Relaxed structures: SnP

Superlattices of SnP and PbP were built with (11-20) interfaces. Each has n planes of Sn and then n of Pb, and n was varied. Each stands free: its atoms and lattice relaxed, so the two kinds of layer share one in-plane lattice. The two pure crystals are given unstrained, in the same structure.

PbP (P-3m1), relaxed in PBE (VASP):
{"group": "P-3m1", "cell": {"a": 4.291, "c": 7.593}, "sites": [["P", "2c", 0, 0, 0.1427], ["Pb", "2d", "1/3", "2/3", 0.3078]]}
